Relaxed structures: WTaSe3Te

In WTaSe3Te, one W atom in 4 was replaced by Fe, Ga or Sb. All runs used one cell of 24 atoms, in which the atoms and the lattice relaxed.

WTaSe3Te (P3m1), relaxed in rev-vdW-DF2 (VASP):
{"group": "P3m1", "cell": {"a": 3.434, "c": 13.185}, "sites": [["Se", "1b", "1/3", "2/3", 0.1167], ["Se", "1c", "2/3", "1/3", 0.626], ["Se", "1c", "2/3", "1/3", 0.8818], ["Ta", "1b", "1/3", "2/3", 0.754], ["Te", "1b", "1/3", "2/3", 0.382], ["W", "1c", "2/3", "1/3", 0.2395]]}

Fe substituting for W in WTaSe3Te (P3m1), 1 in 4, spin-polarized, relaxed in rev-vdW-DF2 (VASP):
{"group": "P3m1", "cell": {"a": 6.87, "c": 13.041}, "sites": [["Fe", "1a", 0, 0, 0.7568], ["Se", "1a", 0, 0, 0.1202], ["Se", "1a", 0, 0, 0.3736], ["Se", "1b", "1/3", "2/3", 0.8878], ["Se", "3d", 0.0006, 0.5003, 0.1168], ["Se", "3d", 0.001, 0.5005, 0.3766], ["Se", "3d", 0.3199, 0.16, 0.8784], ["Ta", "1b", "1/3", "2/3", 0.2464], ["Ta", "3d", 0.3391, 0.1696, 0.2467], ["Te", "1b", "1/3", "2/3", 0.6163], ["Te", "3d", 0.3277, 0.1638, 0.6193], ["W", "3d", 0.0042, 0.5021, 0.7619]]}

Ga substituting for W in WTaSe3Te (P3m1), 1 in 4, relaxed in rev-vdW-DF2 (VASP):
24
Lattice="6.9666 -0.005 -0.0057 -3.4877 6.0385 -0.0489 -0.0114 -0.12 13.1626" pbc="T T T"
Se 1.726 0.957 1.513
Se 3.465 3.968 1.527
Se 5.201 0.96 1.564
Se -0.024 3.976 1.556
Ta 0.025 1.946 3.211
Ta 3.42 1.968 3.208
Ta -1.784 5.042 3.184
Ta 1.743 4.985 3.19
Se -0.03 4.003 4.847
Se 1.729 0.985 4.917
Se 5.204 0.981 4.864
Se 3.476 3.996 4.869
Te -0.175 2.06 8.015
Te 3.622 2.054 8.005
Te 1.719 4.937 8.043
Te -1.763 5.337 8.31
W 5.203 0.885 9.932
W -0.025 3.95 9.933
W 3.46 3.943 9.927
Ga 1.7 0.686 10.627
Se 1.72 4.941 11.509
Se -0.111 1.949 11.571
Se 3.535 1.935 11.551
Se -1.766 4.632 11.757

Sb substituting for W in WTaSe3Te (P3m1), 1 in 4, relaxed in rev-vdW-DF2 (VASP):
{"group": "P3m1", "cell": {"a": 6.987, "c": 13.124}, "sites": [["Sb", "1a", 0, 0, 0.7822], ["Se", "1a", 0, 0, 0.1146], ["Se", "1a", 0, 0, 0.3759], ["Se", "1b", "1/3", "2/3", 0.8748], ["Se", "3d", 0.3678, 0.1839, 0.8915], ["Se", "3d", 0.5006, 0.0012, 0.1205], ["Se", "3d", 0.5007, 0.0013, 0.3712], ["Ta", "1b", "1/3", "2/3", 0.2458], ["Ta", "3d", 0.3218, 0.1609, 0.2454], ["Te", "1b", "1/3", "2/3", 0.6195], ["Te", "3d", 0.3522, 0.1761, 0.6096], ["W", "3d", 0.5046, 0.0093, 0.7576]]}
